Ni3Au2CuSn6 (P-3m1)

This crystal was derived from Pd3Au2CuSn6 (P-3m1; itself made from PdAuSn2 by substitution) by replacing Pd by Ni.

How was it computed?
PBE: plane-wave DFT (VASP), gave the structure
PET-OMat-S: machine-learned potential, relaxed for itself

Computing times, on virtual CPUs of a shared server
Method | k-points | One run
PBE (VASP) | 9×9×2 | 3.6 min on 2 CPUs
PET-OMat-S | n/a | under 1 s on 1 CPU
One run is the wall time to compute the 12-atom cell from scratch, at fixed geometry with those k-points, plus any analysis of its bands, orbitals and charges, which differs between methods.

The density of states is a broadened average over interpolated bands, and can be 20% or more from the value at the Fermi level itself. The properties listed below are for a state with no moment on Ni.

Where are the atoms?
data_Ni3Au2CuSn6
_symmetry_space_group_name_H-M 'P-3m1'
_symmetry_Int_Tables_number 164
_cell_length_a 4.13
_cell_length_b 4.13
_cell_length_c 15.914
_cell_angle_alpha 90
_cell_angle_beta 90
_cell_angle_gamma 120
loop_
_atom_site_label
_atom_site_fract_x
_atom_site_fract_y
_atom_site_fract_z
Cu1 0 0 0
Ni1 0 0 0.1593
Ni2 0 0 0.5
Sn1 0.6667 0.3333 0.0847
Sn2 0.3333 0.6667 0.2299
Sn3 0.6667 0.3333 0.4279
Au1 0 0 0.3297

What does the calculation predict?
Formation energy (eV/atom): PBE gives −0.205, PET-OMat-S gives −0.202
Volume per atom (Å³): PBE gives 19.59, PET-OMat-S gives 19.49
Bulk modulus (GPa): PET-OMat-S gives 92
Density of states within 0.4 eV of E_F (states/eV per atom): PBE gives 0.46

It has no band gap in PBE, and the states at the Fermi level are mainly Ni d and Sn p. Local-orbital revPBE in the program SIESTA disagrees on the formation energy, giving −0.055 eV/atom.

What is known of its stability?
At 0 K, PET-OMat-S finds no imaginary vibration in a supercell of 48 atoms.